Relaxed structures: Sb2SeTe2

In a sheet of Sb2SeTe2, every Sb atom was replaced by Ga or Bi. Each began in the structure of Sb2SeTe2, and the atoms and the in-plane lattice relaxed within its symmetry.

A sheet of Ga2SeTe2, held on the lattice of Sb2SeTe2, relaxed in PBEsol (VASP):
5
Lattice="4.1595 0 0 -2.0798 3.6022 0 0 0 20.0323" pbc="T T F"
Te 2.08 1.201 7.036
Ga 0 2.401 8.337
Se 0 0 10.016
Ga 2.08 1.201 11.695
Te 0 2.401 12.996
